Computed properties of ScZrSnN (P-3m1)

ScZrSnN was modelled from ScTiSnN (P-3m1) by replacing Ti by Zr.

The geometry is from r2SCAN (our DFT code, 500 eV cutoff) under symmetry constraints. Values from the hybrid HSE06 (our DFT code) and PBEsol (our DFT code) follow a separate relaxation.

Computing times, on virtual CPUs of a shared AMD EPYC server
Method | k-points | One run
r2SCAN (our DFT code) | 13×13×3 | 47 s on 1 CPU
PBEsol (our DFT code) | 13×13×3 | 31 s on 1 CPU
r2SCAN+SOC (our DFT code) | 13×13×3 | 1.7 min on 1 CPU
HSE06 (our DFT code) | 11×11×3 | 37 s on 6 CPUs
HSE12+SOC (our DFT code) | 11×11×3 | 1.9 min on 16 CPUs
One run is the wall time to compute the 8-atom cell from scratch, at fixed geometry with those k-points, plus any analysis of its bands, orbitals and charges, which differs between methods.

The resistivity is only the part that phonons cause in a perfect, ordered crystal, by the Boltzmann equation with harmonic phonons and no thermal expansion. In tests, half of 74 compounds measured 1.1 to 2 times r2SCAN's value, or 1.2 to 2.1 times PBEsol's, in part from their defects. A quarter measured more, carbides often several times as much, and a few about a third less than was computed. The mean over directions is the inverse of the mean conductivity, and is near a polycrystal's value. HSE06 tends to make a metal's bands too wide and its moments too large, so a GGA is often nearer to measurement.

The crystal is trigonal (P-3m1). Its primitive cell in extended XYZ format, in Å:
8
Lattice="3.2934 0 0 -1.6467 2.8522 0 0 0 14.5677" pbc="T T T"
N 0 0 0
N 0 0 7.284
Sc 0 1.901 1.185
Sc 1.647 0.951 13.382
Zr 0 1.901 6.023
Zr 1.647 0.951 8.544
Sn 0 1.901 10.968
Sn 1.647 0.951 3.6

Property | r2SCAN | HSE06 | PBEsol
Formation energy (eV/atom) | −1.328 | −1.294 | −1.353
Volume per atom (Å³) | 17.11 | 16.94 | 16.69
Resistivity from phonons at 300 K (mean over directions), in μΩ cm | 21.7 | n/a | 18.1
Bulk modulus (GPa) | n/a | n/a | 135

It has no band gap in r2SCAN, and the states at the Fermi level are mainly Sc d and Zr d. It has none in HSE06 or HSE12+SOC either. r2SCAN-L in the program VASP has no result, as it failed a test of convergence.

At 0 K, r2SCAN finds no imaginary vibration in a supercell of 400 atoms.